Relaxed structures: Mo3ReS4Se4

One point defect at a time was put into Mo3ReS4Se4: Re-on-Se antisite (next to 3 Mo); Mo vacancy (next to 3 S and 3 Se); Re interstitial. The perfect cell has 24 atoms. Its lattice was held, and the atoms relaxed.

Mo3ReS4Se4 (Imm2), relaxed in r2SCAN+rVV10:
{"group": "Imm2", "cell": {"a": 3.222, "b": 25.534, "c": 5.631}, "sites": [["Mo", "2b", 0, 0.5, 0.6879], ["Mo", "4d", 0, 0.25, 0.3381], ["Re", "2a", 0, 0, 0.635], ["S", "4d", 0, 0.0626, 0.3286], ["S", "4d", 0, 0.1908, 0.6704], ["Se", "4d", 0, 0.3167, 0.6714], ["Se", "4d", 0, 0.4373, 0.3299]]}

Mo3ReS4Se4 (Imm2), relaxed in rVV10:
{"group": "Imm2", "cell": {"a": 3.268, "b": 25.577, "c": 5.713}, "sites": [["Mo", "2a", 0, 0, 0.313], ["Mo", "4d", 0, 0.25, 0.6607], ["Re", "2b", 0, 0.5, 0.3665], ["S", "4d", 0, 0.3099, 0.3285], ["S", "4d", 0, 0.4365, 0.673], ["Se", "4d", 0, 0.064, 0.6708], ["Se", "4d", 0, 0.1821, 0.3273]]}

A neutral Re-on-Se antisite (next to 3 Mo) in Mo3ReS4Se4 (Imm2), 24-atom cell, relaxed in r2SCAN+rVV10:
24
Lattice="-6.4432 0 0 -3.2216 0 5.6312 -1.6108 12.7668 -2.8156" pbc="T T T"
S -6.461 11.28 -2.003
S -3.196 11.281 -2.006
S -4.813 4.758 -0.827
S -1.638 4.758 -0.825
Se -4.827 7.99 -0.819
Se -1.623 7.992 -0.815
S -4.83 1.724 0.832
S -1.606 1.723 0.83
Se -4.829 11.256 0.766
Se -8.051 11.324 0.867
Mo -8.115 6.246 1.068
Mo -4.778 6.246 1.067
Mo -6.44 0.12 1.633
Mo -3.217 0.105 1.58
Se -6.446 4.539 2.022
S -6.446 7.757 1.984
S -3.226 7.815 1.98
Re -3.226 4.483 2.117
Se -3.218 1.82 3.517
Se -6.441 1.673 3.685
Mo -9.669 6.253 3.809
Mo -6.446 6.273 3.873
Re -8.141 0.125 4.727
Re -4.739 0.127 4.724

A neutral Re-on-Se antisite (next to 3 Mo) in Mo3ReS4Se4 (Imm2), 24-atom cell, relaxed in rVV10:
24
Lattice="-6.5355 0 0 -3.2677 0 5.7129 -1.6339 12.7883 -2.8565" pbc="T T T"
S -6.55 11.226 -1.97
S -3.245 11.225 -1.973
S -4.882 4.793 -0.883
S -1.661 4.792 -0.881
Se -4.905 8.078 -0.895
Se -1.637 8.079 -0.891
Se -4.898 11.201 0.847
S -4.887 1.71 0.905
S -1.64 1.71 0.902
Se -8.166 11.261 0.918
Mo -8.228 6.312 1.029
Mo -4.851 6.312 1.027
Mo -6.533 0.077 1.7
Mo -3.262 0.056 1.665
Re -3.274 4.524 2.028
Se -6.539 4.567 2.001
S -6.539 7.842 1.967
S -3.272 7.898 1.955
Se -3.264 1.774 3.652
Se -6.533 1.67 3.777
Mo -9.807 6.291 3.797
Mo -6.539 6.331 3.879
Re -8.236 0.077 4.862
Re -4.828 0.08 4.859

A neutral Mo vacancy (next to 3 S and 3 Se) in Mo3ReS4Se4 (Imm2), 24-atom cell, relaxed in r2SCAN+rVV10:
23
Lattice="-6.4432 0 0 -3.2216 0 5.6312 -1.6108 12.7668 -2.8156" pbc="T T T"
S -6.454 11.128 -1.8
S -3.216 11.207 -1.849
Se -4.821 8.316 -1.309
Se -1.606 8.106 -1.083
S -1.6 4.948 -1.035
Mo -4.876 12.746 -1.008
Mo -8.016 12.755 -0.993
S -4.825 5.182 -0.66
Mo -8.057 6.472 0.857
S -1.611 1.513 0.955
S -4.836 1.613 1.016
Se -8.089 11.123 0.999
Se -4.803 11.127 0.989
S -3.338 7.706 1.682
S -6.39 7.759 1.706
Se -6.756 4.588 1.977
Se -2.869 4.565 1.99
Re -6.444 12.738 1.987
Re -9.67 12.747 2.137
Mo -9.565 6.418 3.712
Mo -6.521 6.408 3.719
Se -6.473 1.595 3.821
Se -3.197 1.591 3.81

A neutral Mo vacancy (next to 3 S and 3 Se) in Mo3ReS4Se4 (Imm2), 24-atom cell, relaxed in rVV10:
23
Lattice="-6.5355 0 0 -3.2677 0 5.7129 -1.6339 12.7883 -2.8565" pbc="T T T"
S -3.262 11.205 -1.865
S -6.547 11.148 -1.828
Se -4.892 8.35 -1.339
Se -1.63 8.128 -1.09
S -1.624 4.923 -1.032
Mo -8.142 12.786 -1.004
Mo -4.935 12.775 -1.02
S -4.895 5.152 -0.685
Mo -8.172 6.475 0.883
S -4.905 1.63 1.026
S -1.635 1.551 0.977
Se -8.196 11.112 1.012
Se -4.88 11.115 1.002
S -3.371 7.748 1.719
S -6.48 7.786 1.738
Se -6.781 4.579 1.988
Se -2.99 4.559 1.998
Re -6.537 12.764 2.035
Re -9.807 12.774 2.147
Mo -9.711 6.404 3.761
Mo -6.61 6.395 3.768
Se -6.557 1.642 3.877
Se -3.252 1.637 3.865

A neutral Re interstitial in Mo3ReS4Se4 (Imm2), 24-atom cell, relaxed in r2SCAN+rVV10 (doubtful: the cells may differ in a second way, such as a distortion that only some of them made, so their differences needn't come from the stated change):
25
Lattice="-6.4432 0 0 -3.2216 0 5.6312 -1.6108 12.7668 -2.8156" pbc="T T T"
S -6.514 11.34 -1.1
S -3.155 11.339 -1.096
Mo -1.605 6.203 0.038
Mo -4.831 6.244 0.052
Se -6.433 4.534 1.007
Se -3.225 4.545 1.004
S -6.472 7.709 0.99
S -3.185 7.719 0.974
Se -4.84 10.161 1.019
S -4.814 1.671 1.775
S -1.634 1.674 1.776
Se -8.057 11.2 1.775
Mo -3.224 0.115 2.64
Re -4.837 11.627 2.731
Mo -6.445 0.149 2.803
Mo -9.659 6.281 2.865
Mo -6.442 6.258 2.876
S -8.07 4.775 3.801
S -4.81 4.758 3.779
Se -8.048 7.982 3.82
Se -4.832 7.964 3.827
Se -6.447 2.134 4.39
Se -3.226 1.758 4.579
Re -7.787 0.332 5.473
Re -5.107 0.333 5.477

A neutral Re interstitial in Mo3ReS4Se4 (Imm2), 24-atom cell, relaxed in rVV10 (doubtful: the cells may differ in a second way, such as a distortion that only some of them made, so their differences needn't come from the stated change):
25
Lattice="-6.5355 0 0 -3.2677 0 5.7129 -1.6339 12.7883 -2.8565" pbc="T T T"
S -6.612 11.326 -1.1
S -3.197 11.326 -1.097
Mo -1.627 6.211 0.034
Mo -4.9 6.255 0.05
Se -6.524 4.516 1.019
Se -3.271 4.528 1.019
S -6.568 7.735 1
S -3.227 7.745 0.984
Se -4.909 10.172 1.014
S -4.89 1.687 1.802
S -1.651 1.69 1.802
Se -8.173 11.182 1.81
Mo -3.271 0.114 2.67
Re -4.907 11.623 2.788
Mo -6.538 0.141 2.85
Mo -9.797 6.298 2.904
Mo -6.534 6.274 2.916
S -4.876 4.757 3.828
S -8.186 4.776 3.852
Se -8.162 8.03 3.872
Se -4.901 8.012 3.882
Se -6.54 2.168 4.448
Se -3.271 1.793 4.636
Re -7.897 0.338 5.559
Re -5.182 0.339 5.56
